Computed properties of Ga2AlPAs2 (C2)

The starting structure is that of GaAs (F-43m), with 1/3 of the Ga replaced by Al and 1/3 of the As replaced by P in one ordered arrangement.

VASP relaxed the cell in PBEsol, with PBE PAW potentials (Al, P, Ga_d, As), a 450 eV cutoff, Gaussian smearing of 0.02 eV. That geometry also served for the hybrid HSE06@PBE (GPAW). A copy was also relaxed with the machine-learned potential MACE-MPA-0.

Computing times, on virtual CPUs of a shared server
Method | k-points | One run
PBEsol (VASP) | 5×5×5 | not given
r2SCAN (GPAW) | 5×5×5 | 7.5 min on 2 CPUs
HSE06@PBE (GPAW) | 3×3×3 | 2.9 min on 2 CPUs
MACE-MPA-0 | n/a | under 1 s on 1 CPU
One run is the wall time to compute the 12-atom cell from scratch, at fixed geometry with those k-points, plus any analysis of its bands, orbitals and charges, which differs between methods.

The formation energy's elemental references include orthorhombic P.

data_Ga2AlPAs2
_symmetry_space_group_name_H-M 'C2'
_symmetry_Int_Tables_number 5
_cell_length_a 5.595
_cell_length_b 16.769
_cell_length_c 5.593
_cell_angle_alpha 90
_cell_angle_beta 90
_cell_angle_gamma 90
loop_
_atom_site_label
_atom_site_fract_x
_atom_site_fract_y
_atom_site_fract_z
Al1 0.2445 0.5813 0.2403
P1 0 0.335 0.5
P2 0 0.4979 0
Ga1 0.2447 0.2523 0.2595
Ga2 0.2406 0.4164 0.7495
As1 0 0.9998 0.5
As2 0 0.6657 0.5
As3 0 0.8336 0
As4 0 0.1681 0

Property | Method and value
Band gap (eV) | PBEsol gives 1.22, HSE06@PBE gives 2.06
Formation energy (eV/atom) | PBEsol gives −0.383, MACE-MPA-0 gives −0.431
Volume per atom (Å³) | PBEsol gives 21.87, MACE-MPA-0 gives 22.58
Bulk modulus (GPa) | MACE-MPA-0 gives 78
Harmonic-mean electron mass (m_e) | PBEsol gives 0.091
Harmonic-mean hole mass (m_e) | PBEsol gives 0.17

In PBEsol the gap is direct; the valence edge is mainly As p and P p; the conduction edge is mainly Ga s and As s.

At 0 K, MACE-MPA-0 finds no imaginary vibration in a supercell of 24 atoms.